Relaxed structures: BaCaSb

In BaCaSb, every Ca atom was replaced by Sc, Sr or Y. Each began in the structure of BaCaSb, and the atoms and the lattice relaxed within its symmetry.

BaCaSb (P4/nmm), relaxed in SOGGA (VASP):
{"group": "P4/nmm", "origin": 2, "cell": {"a": 4.912, "c": 8.798}, "sites": [["Ba", "2c", 0.25, 0.25, 0.6375], ["Ca", "2a", 0.25, 0.75, 0], ["Sb", "2c", 0.25, 0.25, 0.2338]]}

BaCaSb (P4/nmm), relaxed in WC (SIESTA):
{"group": "P4/nmm", "origin": 2, "cell": {"a": 4.902, "c": 8.901}, "sites": [["Ba", "2c", 0.25, 0.25, 0.6427], ["Ca", "2a", 0.25, 0.75, 0], ["Sb", "2c", 0.25, 0.25, 0.2355]]}

BaScSb (P4/nmm), relaxed in SOGGA (VASP):
{"group": "P4/nmm", "origin": 2, "cell": {"a": 4.596, "c": 8.929}, "sites": [["Ba", "2c", 0.25, 0.25, 0.6517], ["Sb", "2c", 0.25, 0.25, 0.2123], ["Sc", "2a", 0.25, 0.75, 0]]}

BaScSb (P4/nmm), relaxed in WC (SIESTA):
{"group": "P4/nmm", "origin": 2, "cell": {"a": 4.623, "c": 9.064}, "sites": [["Ba", "2c", 0.25, 0.25, 0.6575], ["Sb", "2c", 0.25, 0.25, 0.2105], ["Sc", "2a", 0.25, 0.75, 0]]}

BaSrSb (P4/nmm), relaxed in SOGGA (VASP):
{"group": "P4/nmm", "origin": 2, "cell": {"a": 5.028, "c": 9.099}, "sites": [["Ba", "2c", 0.25, 0.25, 0.6362], ["Sb", "2c", 0.25, 0.25, 0.2524], ["Sr", "2a", 0.25, 0.75, 0]]}

BaSrSb (P4/nmm), relaxed in r2SCAN (our DFT code):
{"group": "P4/nmm", "origin": 2, "cell": {"a": 5.12, "c": 9.314}, "sites": [["Ba", "2c", 0.25, 0.25, 0.6393], ["Sb", "2c", 0.25, 0.25, 0.2534], ["Sr", "2a", 0.25, 0.75, 0]]}

BaSrSb (P4/nmm), relaxed in WC (SIESTA):
{"group": "P4/nmm", "origin": 2, "cell": {"a": 4.986, "c": 9.301}, "sites": [["Ba", "2c", 0.25, 0.25, 0.6425], ["Sb", "2c", 0.25, 0.25, 0.2597], ["Sr", "2a", 0.25, 0.75, 0]]}

BaYSb (P4/nmm), relaxed in SOGGA (VASP):
{"group": "P4/nmm", "origin": 2, "cell": {"a": 4.736, "c": 9.134}, "sites": [["Ba", "2c", 0.25, 0.25, 0.6476], ["Sb", "2c", 0.25, 0.25, 0.2324], ["Y", "2a", 0.25, 0.75, 0]]}

BaYSb (P4/nmm), relaxed in r2SCAN (our DFT code):
{"group": "P4/nmm", "origin": 2, "cell": {"a": 4.804, "c": 9.513}, "sites": [["Ba", "2c", 0.25, 0.25, 0.6572], ["Sb", "2c", 0.25, 0.25, 0.2312], ["Y", "2a", 0.25, 0.75, 0]]}

BaYSb (P4/nmm), relaxed in WC (SIESTA):
{"group": "P4/nmm", "origin": 2, "cell": {"a": 4.738, "c": 9.325}, "sites": [["Ba", "2c", 0.25, 0.25, 0.6544], ["Sb", "2c", 0.25, 0.25, 0.2355], ["Y", "2a", 0.25, 0.75, 0]]}

BaYSb (P4/nmm), held on the lattice of BaCaSb, relaxed in PBEsol (our DFT code):
{"group": "P4/nmm", "origin": 2, "cell": {"a": 4.929, "c": 8.796}, "sites": [["Ba", "2c", 0.25, 0.25, 0.6478], ["Sb", "2c", 0.25, 0.25, 0.2262], ["Y", "2a", 0.25, 0.75, 0]]}

BaYSb (P4/nmm), held on the lattice of BaCaSb, relaxed in SOGGA (VASP):
{"group": "P4/nmm", "origin": 2, "cell": {"a": 4.912, "c": 8.799}, "sites": [["Ba", "2c", 0.25, 0.25, 0.6474], ["Sb", "2c", 0.25, 0.25, 0.2267], ["Y", "2a", 0.25, 0.75, 0]]}

BaYSb (P4/nmm), held on the lattice of BaCaSb, relaxed in r2SCAN (our DFT code):
{"group": "P4/nmm", "origin": 2, "cell": {"a": 4.992, "c": 8.969}, "sites": [["Ba", "2c", 0.25, 0.25, 0.6472], ["Sb", "2c", 0.25, 0.25, 0.2294], ["Y", "2a", 0.25, 0.75, 0]]}

BaYSb (P4/nmm), held on the lattice of BaCaSb, relaxed in WC (SIESTA):
{"group": "P4/nmm", "origin": 2, "cell": {"a": 4.902, "c": 8.903}, "sites": [["Ba", "2c", 0.25, 0.25, 0.6511], ["Sb", "2c", 0.25, 0.25, 0.2324], ["Y", "2a", 0.25, 0.75, 0]]}
